Trigonal BaNiCu2 from first principles

BaNiCu2 was modelled from SrNiCu2 (R-3m) by replacing Sr by Ba.

How was it computed?
Our DFT code relaxed the cell in r2SCAN, with our DFT code's soft PAW datasets, plane waves to 500 eV, Gaussian smearing of 0.1 eV. A copy was also relaxed with PBEsol (our DFT code).

Computing times, on virtual CPUs of a shared AMD EPYC server
Method | k-points | One run
r2SCAN (our DFT code) | 11×11×11 | 51 s on 1 CPU
PBEsol (our DFT code) | 11×11×11 | 40 s on 1 CPU
SCAN (VASP) | 11×11×11 | not given
mBEEF (VASP) | 11×11×11 | not given
HSE06 (our DFT code) | 9×9×9 | 50 s on 6 CPUs
HSE12s+SOC (our DFT code) | 9×9×9 | 3.1 min on 16 CPUs
One run is the wall time to compute the 4-atom cell from scratch, at fixed geometry with those k-points, plus any analysis of its bands, orbitals and charges, which differs between methods.

The properties listed below are for a state with no moment on Ni. The plasma energy is the unscreened one, from the bands' slopes on the Fermi surface, which was sampled on a fine grid of its own, and not on the k-mesh. It is not the plasmon's energy, which is shifted by transitions between bands. Among metals that have been measured, Drude fits to optical data mostly come within 10% of such values for simple and noble metals. They are up to about 40% lower for transition metals and their compounds, and lower still for strongly correlated ones. The mean over directions is a root mean square, and can be far from the value in any one direction: here the values in the basal plane and along c differ by a factor of up to 1.8. The resistivity is only the part that phonons cause in a perfect, ordered crystal, by the Boltzmann equation with harmonic phonons and no thermal expansion. In tests, half of 74 compounds measured 1.1 to 2 times r2SCAN's value, or 1.2 to 2.1 times PBEsol's, in part from their defects. A quarter measured more, carbides often several times as much, and a few about a third less than was computed. The mean over directions is the inverse of the mean conductivity, and is near a polycrystal's value.

What does the calculation predict?
Property | r2SCAN | PBEsol
Formation energy (eV/atom) | 0.006 | 0.010
Volume per atom (Å³) | 20.57 | 19.93
Resistivity from phonons at 300 K (mean over directions), in μΩ cm | 12.5 | 12.0
Drude plasma energy (mean over directions), in eV | 4.54 | 4.47

It has no band gap in r2SCAN. It has none in HSE06 or HSE12s+SOC either.

What is known of its stability?
At 0 K, r2SCAN finds no imaginary vibration in a supercell of 256 atoms.

Where are the atoms?
The crystal is trigonal, R-3m (No. 166, hexagonal axes), with a = 4.180 Å, c = 16.307 Å. Its sites are Ni 3b (0, 0, 1/2); Cu 6c (0, 0, 0.1849); Ba 3a (0, 0, 0).